Relaxed structures: FeSn

In FeSn, a fraction x of the Fe atoms was replaced by Ru. Every composition used one cell of 12 atoms with 6 of these sites, and the atoms and the lattice relaxed.

FeSn (Cmmm), spin-polarized, relaxed in PBEsol:
{"group": "Cmmm", "cell": {"a": 5.205, "b": 9.02, "c": 4.373}, "sites": [["Fe", "2b", 0, 0.5, 0], ["Fe", "4e", 0.25, 0.25, 0], ["Sn", "2a", 0, 0, 0], ["Sn", "4j", 0, 0.3334, 0.5]]}

RuSn (Cmmm), spin-polarized, relaxed in PBEsol:
{"group": "Cmmm", "cell": {"a": 5.561, "b": 9.629, "c": 4.323}, "sites": [["Ru", "2b", 0, 0.5, 0], ["Ru", "4e", 0.25, 0.25, 0], ["Sn", "2a", 0, 0, 0], ["Sn", "4j", 0, 0.3333, 0.5]]}
